Relaxed structures: GaAsS3Se

In GaAsS3Se, every Ga atom was replaced by Al, Sc or In. Each began in the structure of GaAsS3Se, and the atoms and the lattice relaxed within its symmetry.

GaAsS3Se (P1), relaxed in PBEsol (our DFT code):
6
Lattice="5.503 -0.0028 -0.0265 -0.0068 5.6335 -0.0191 -2.763 -2.7061 4.6646" pbc="T T T"
Ga 5.487 5.618 -0.044
Se 4.039 1.608 1.016
S 1.339 4.225 1.185
As 0.01 2.901 2.324
S 1.278 1.544 3.486
S -1.251 -1.402 3.557

GaAsS3Se (P1), relaxed in LDA (CP2K):
6
Lattice="5.2605 -0.0192 -0.0381 -0.0233 5.4002 -0.0147 -2.6432 -2.5823 4.7822" pbc="T T T"
Ga 5.222 5.351 -0.05
Se 3.77 1.566 0.981
S 1.348 4.082 1.241
As 0.01 2.773 2.384
S 1.191 1.377 3.592
S -1.187 -1.28 3.652

AlAsS3Se (P1), relaxed in PBEsol (our DFT code):
6
Lattice="5.5902 0.0069 -0.0146 0.0031 5.7119 -0.0207 -2.8022 -2.75 4.5471" pbc="T T T"
Se 4.149 1.619 1.007
S 1.34 4.273 1.121
As 0.017 2.947 2.265
S 1.307 1.612 3.435
S -1.284 -1.444 3.479
Al 2.794 2.956 4.503

AlAsS3Se (P1), relaxed in LDA (CP2K):
6
Lattice="5.3373 -0.0137 -0.022 -0.0179 5.4428 -0.0156 -2.6708 -2.6064 4.6816" pbc="T T T"
Se 3.871 1.548 0.998
S 1.346 4.101 1.173
As 0.016 2.805 2.339
S 1.226 1.432 3.549
S -1.221 -1.301 3.582
Al 2.646 2.797 4.636

ScAsS3Se (P1), unstable to distortion according to a learned potential, relaxed in PBEsol (our DFT code):
6
Lattice="6.38 0.5956 -0.0422 0.6346 6.0118 -0.0038 -3.5302 -3.1841 3.7652" pbc="T T T"
Se 5.247 2.137 0.936
S 1.759 4.44 0.93
As 0.302 3.142 1.985
Sc 3.494 3.404 2.673
S -1.657 -1.653 3.196
S 1.573 2.012 3.324

ScAsS3Se (P1), unstable to distortion according to a learned potential, relaxed in LDA (CP2K):
6
Lattice="6.2602 0.5403 -0.0363 0.5867 5.8173 0.005 -3.444 -3.0546 3.7515" pbc="T T T"
S 1.754 4.341 0.94
Se 5.094 1.989 0.95
As 0.277 3.051 1.974
Sc 3.413 3.282 2.701
S -1.595 -1.516 3.176
S 1.508 1.875 3.306

InAsS3Se (P1), relaxed in r2SCAN (our DFT code):
6
Lattice="5.8441 -0.0107 -0.0102 -0.0155 5.9505 -0.0236 -2.9163 -2.8577 4.7376" pbc="T T T"
In 5.836 -0.01 -0.003
Se 4.338 1.801 1.114
S 1.388 4.301 1.211
As 0.009 3.069 2.366
S 1.224 1.671 3.512
S -1.186 -1.496 3.566

InAsS3Se (P1), relaxed in LDA (CP2K):
6
Lattice="5.4718 -0.0332 -0.049 -0.0379 5.6243 -0.0425 -2.7523 -2.706 4.8088" pbc="T T T"
In 5.418 5.569 -0.067
Se 3.883 1.765 0.946
S 1.425 4.085 1.246
As -0.009 2.873 2.371
S 1.075 1.39 3.559
S -1.081 -1.321 3.67

ScAsS3Se (P1), held on the lattice of GaAsS3Se, relaxed in r2SCAN (our DFT code):
6
Lattice="5.683 0.0039 -0.0058 -0.0002 5.7951 -0.0121 -2.8393 -2.7814 4.6051" pbc="T T T"
Se 4.167 1.774 1.071
S 1.439 4.152 1.138
As 0.016 2.998 2.307
S -1.142 -1.359 3.48
S 1.139 1.585 3.521
Sc -2.82 3.002 4.562

ScAsS3Se (P1), held on the lattice of GaAsS3Se, relaxed in PBEsol (our DFT code):
6
Lattice="5.5024 -0.0027 -0.0264 -0.0068 5.6329 -0.0192 -2.7626 -2.7059 4.6652" pbc="T T T"
Se 3.945 1.758 0.988
S 1.462 4.052 1.155
As 0.012 2.904 2.325
S -1.1 -1.272 3.554
S 1.072 1.442 3.572
Sc -2.754 2.906 4.623

ScAsS3Se (P1), held on the lattice of GaAsS3Se, relaxed in LDA (CP2K):
6
Lattice="5.2607 -0.0202 -0.0378 -0.0243 5.3968 -0.0149 -2.6425 -2.5803 4.783" pbc="T T T"
Se 3.709 1.675 0.966
S 1.467 3.956 1.257
As 0.012 2.784 2.384
S -1.091 -1.168 3.618
S 1.006 1.29 3.644
Sc -2.655 2.761 4.752
